Orthorhombic TaCoIr from first principles

TaCoIr was modelled from NbCo2 (Fd-3m) by replacing Nb by W, then replacing 50% of the Co by Ir in an ordered pattern, then replacing W by Ta.

How was it computed?
PBEsol: plane-wave DFT (our DFT code), gave the structure
SevenNet-l3i5: machine-learned potential, relaxed for itself
r2SCAN: meta-GGA DFT (our DFT code), at the PBEsol geometry

Computing times, on virtual CPUs of a shared Intel Xeon (Granite Rapids) server
Method | k-points | One run
PBEsol (our DFT code) | 10×10×10 | 2 min on 4 CPUs
r2SCAN (our DFT code) | 10×10×10 | 4.7 min on 2 CPUs
SevenNet-l3i5 | n/a | under 1 s on 1 CPU
One run is the wall time to compute the 6-atom cell from scratch, at fixed geometry with those k-points, plus any analysis of its bands, orbitals and charges, which differs between methods.

A machine-learned potential finds that this structure, once disturbed, distorts and gains at least 56 meV per atom. The density of states is a broadened average over interpolated bands, and can be 20% or more from the value at the Fermi level itself. The spins were started parallel, and another order may lie lower. A review of the runs doubts the spin moment per atom from vdW-DF-cx (SIESTA), as the smearing may have much effect on the result.

Where are the atoms?
The crystal is orthorhombic (Imma). Its primitive cell in fractional coordinates:
a, b, c = 5.133, 4.9, 4.9 Å; α, β, γ = 58.13°, 58.42°, 58.42°
Ir 0.625 0.625 0.625
Ir 0.125 0.625 0.625
Co 0.625 0.125 0.625
Co 0.625 0.625 0.125
Ta 0.9909 0.0091 0.0091
Ta 0.2591 0.2409 0.2409

What does the calculation predict?
Formation energy (eV/atom): PBEsol gives −0.329, SevenNet-l3i5 gives −0.391
Spin moment per atom (μB): PBEsol gives 0.24, r2SCAN gives 0.52
Volume per atom (Å³): PBEsol gives 13.97, SevenNet-l3i5 gives 14.35
Bulk modulus (GPa): SevenNet-l3i5 gives 303
Density of states at E_F (states/eV per atom): PBEsol gives 1.26, r2SCAN gives 1.00

It has no band gap in PBEsol, and the states at the Fermi level are mainly Co d and Ir d. Local-orbital vdW-DF-cx in the program SIESTA disagrees on the spin moment per atom, giving 0.03 μB.

What is known of its stability?
At 0 K, SevenNet-l3i5 finds it unstable, with imaginary vibration at the zone centre (down to 49i cm⁻¹).